Relaxed structures: GaAlSb2

In GaAlSb2, every Sb atom was replaced by P, As or Bi. Each began in the structure of GaAlSb2, and the atoms and the lattice relaxed within its symmetry.

GaAlBi2 (R3m), held on the lattice of GaAlSb2, relaxed in PBEsol:
{"group": "R3m", "cell": {"a": 4.339, "c": 21.247}, "sites": [["Al", "3a", 0, 0, 0.0002], ["Bi", "3a", 0, 0, 0.3751], ["Bi", "3a", 0, 0, 0.8747], ["Ga", "3a", 0, 0, 0.4999]]}
